Monoclinic Mn2Se3O8 from first principles

The starting structure is that of Zn2Te3O8 (C2/c), with Zn replaced by Mn, and Te replaced by Se.

Method
VASP relaxed the atoms and the lattice in PBE+U, with PBE PAW potentials (O, Mn_pv, Se), a 520 eV cutoff, Gaussian smearing of 0.05 eV, U = 3.9 eV on Mn d and 5×5×2 k-points along the computed cell's own vectors. r2SCAN was run once at that geometry, with no U, from the same starting spins. The spins are collinear and spin–orbit coupling is left out, so no moment has an orbital part. An atom's moment is the part within a sphere round it, so the atoms' moments needn't add up to the cell's. In a test, such moments on V to Ni lay typically 0.2 to 0.4 μB from measured ordered moments. In a test, a search of spin orders like the one below ended with antiparallel spins for three in four known antiferromagnets, and with parallel ones for seven in eight ferromagnets.

Computing times, on virtual CPUs of a shared Intel Xeon server
Method | k-points | Work | Runs | Total CPU time
PBE+U (VASP) | 5×5×2 | 1 cell of 26 atoms, relaxed | 8 | 6.6 h
r2SCAN (VASP) | 5×5×2 | 1 cell of 26 atoms, fixed geometry | 1 | 1.7 h
A total includes any relaxation, mostly from another method's geometry, and further runs for band edges, spin states, other properties or references, whose cells and meshes can differ.

The PBE+U formation energy is against the pure elements, each relaxed by the same method but with no U on Mn. It includes the fitted corrections of Wang et al. (2021) that the Materials Project uses: −0.687 eV for each O and −1.668 eV for each Mn. In a test on known compounds, such values lay typically 0.05 eV per atom from measured enthalpies, and over 0.18 in one case of ten. It doesn't show whether the crystal is stable against other compounds.

Structure
The crystal is monoclinic (C2/c). Its 26-atom cell in fractional coordinates:
a, b, c = 7.148, 7.148, 12.071 Å; α, β, γ = 99.12°, 99.12°, 45.45°
O 0.7374 0.7532 0.9658
O 0.2468 0.2626 0.5342
O 0.2626 0.2468 0.0342
O 0.7532 0.7374 0.4658
O 0.112 0.4835 0.8163
O 0.5165 0.888 0.6837
O 0.888 0.5165 0.1837
O 0.4835 0.112 0.3163
O 0.7591 0.0099 0.8567
O 0.9901 0.2409 0.6433
O 0.8396 0.0144 0.156
O 0.9856 0.1604 0.344
O 0.1604 0.9856 0.844
O 0.0144 0.8396 0.656
O 0.0099 0.7591 0.3567
O 0.2409 0.9901 0.1433
Mn 0.604 0.9283 0.1451
Mn 0.0717 0.396 0.3549
Mn 0.396 0.0717 0.8549
Mn 0.9283 0.604 0.6451
Se 0.9034 0.0966 0.75
Se 0.0966 0.9034 0.25
Se 0.7168 0.988 0.4294
Se 0.012 0.2832 0.0706
Se 0.2832 0.012 0.5706
Se 0.988 0.7168 0.9294

Spin moments in μB, in the same order of atoms:
PBE+U: 0.01 −0.01 −0.01 0.01 0.00 0.00 0.00 0.00 0.00 0.00 0.01 −0.01 −0.01 0.01 0.00 0.00 4.63 −4.63 −4.63 4.63 0.00 0.00 0.00 0.00 0.00 0.00
r2SCAN: 0.01 −0.01 −0.01 0.01 0.00 0.00 0.00 0.00 −0.01 0.01 0.02 −0.02 −0.02 0.02 −0.01 0.01 4.55 −4.55 −4.55 4.55 0.00 0.00 −0.01 0.01 0.01 −0.01

Results
Property | Method and value
Net spin moment of the 26-atom cell | PBE+U gives 0.00 μB, r2SCAN gives 0.00 μB
Formation energy | PBE+U gives −1.553 eV/atom
Volume | PBE+U gives 16.66 Å³ per atom

In PBE+U the state given has antiparallel spins that cancel, and a gap at the computed k-points. Its spins started with sizes of 5 μB on Mn. The crystal was first relaxed from a start with parallel spins, and two other patterns of signs were then tried at that geometry. The lower lay 7 meV per atom of Mn below the first state, so it was relaxed in its turn and is the one given. The first had parallel spins, with a net moment of 20.00 μB for this cell. So small a difference leaves the true order open. The relaxation kept the symmetry of the atoms and their starting spins. Any distortions of under 0.02 Å were then averaged out.